Relaxed structures: ZrNI

In ZrNI, every I atom was replaced by Cl or Br. Each began in the structure of ZrNI, and the atoms and the lattice relaxed within its symmetry.

ZrNI (Pmmn), relaxed in LDA (CP2K):
{"group": "Pmmn", "origin": 2, "cell": {"a": 3.703, "b": 4.053, "c": 9.286}, "sites": [["I", "2a", 0.25, 0.25, 0.6643], ["N", "2a", 0.25, 0.25, 0.0243], ["Zr", "2b", 0.25, 0.75, 0.0912]]}

ZrNCl (Pmmn), relaxed in LDA (CP2K):
{"group": "Pmmn", "origin": 2, "cell": {"a": 3.487, "b": 4.076, "c": 7.835}, "sites": [["Cl", "2a", 0.25, 0.25, 0.6448], ["N", "2a", 0.25, 0.25, 0.0397], ["Zr", "2b", 0.25, 0.75, 0.1136]]}

ZrNBr (Pmmn), relaxed in LDA (CP2K):
{"group": "Pmmn", "origin": 2, "cell": {"a": 3.567, "b": 4.059, "c": 8.488}, "sites": [["Br", "2a", 0.25, 0.25, 0.6544], ["N", "2a", 0.25, 0.25, 0.0322], ["Zr", "2b", 0.25, 0.75, 0.1033]]}

ZrNBr (Pmmn), held on the lattice of ZrNI, relaxed in LDA (CP2K):
{"group": "Pmmn", "origin": 2, "cell": {"a": 3.703, "b": 4.053, "c": 9.288}, "sites": [["Br", "2a", 0.25, 0.25, 0.6878], ["N", "2a", 0.25, 0.25, 0.0254], ["Zr", "2b", 0.25, 0.75, 0.0925]]}
